Trigonal Ru2ZrN3 from first principles

This crystal was built from Hf2ZrN3 (P-3m1; itself made from HfN by substitution) by replacing Hf by Ru.

How was it computed?
PBE: plane-wave DFT (GPAW), gave the structure
MACE-MPA-0: machine-learned potential, relaxed for itself
r2SCAN: meta-GGA DFT (Quantum ESPRESSO), at the PBE geometry

Computing times, on virtual CPUs of a shared server
Method | k-points | One run
PBE (GPAW) | 12×12×2 | 3.5 min on 8 CPUs
r2SCAN (Quantum ESPRESSO) | 12×12×2 | not given
MACE-MPA-0 | n/a | under 1 s on 1 CPU
One run is the wall time to compute the 12-atom cell from scratch, at fixed geometry with those k-points, plus any analysis of its bands, orbitals and charges, which differs between methods.

A machine-learned potential finds that this structure, once disturbed, distorts and gains at least 311 meV per atom. The density of states is a broadened average over interpolated bands, and can be 20% or more from the value at the Fermi level itself.

Where are the atoms?
data_Ru2ZrN3
_symmetry_space_group_name_H-M 'P-3m1'
_symmetry_Int_Tables_number 164
_cell_length_a 3.035
_cell_length_b 3.035
_cell_length_c 16.73
_cell_angle_alpha 90
_cell_angle_beta 90
_cell_angle_gamma 120
loop_
_atom_site_label
_atom_site_fract_x
_atom_site_fract_y
_atom_site_fract_z
N1 0 0 0.1497
N2 0 0 0
N3 0 0 0.3258
N4 0 0 0.5
Zr1 0.6667 0.3333 0.4171
Ru1 0.6667 0.3333 0.0859
Ru2 0.3333 0.6667 0.2683

What is known of its stability?
At 0 K, MACE-MPA-0 finds it unstable, with imaginary vibration at the zone centre (down to 314i cm⁻¹). In PBE it is unstable against its elements.

What does the calculation predict?
Property | PBE | MACE-MPA-0 | r2SCAN
Formation energy (eV/atom) | 0.112 | −0.086 | n/a
Volume per atom (Å³) | 11.12 | 13.18 | n/a
Density of states within 0.4 eV of E_F (states/eV per atom) | 0.64 | n/a | 0.58

It has no band gap in PBE, and the states at the Fermi level are mainly Ru d.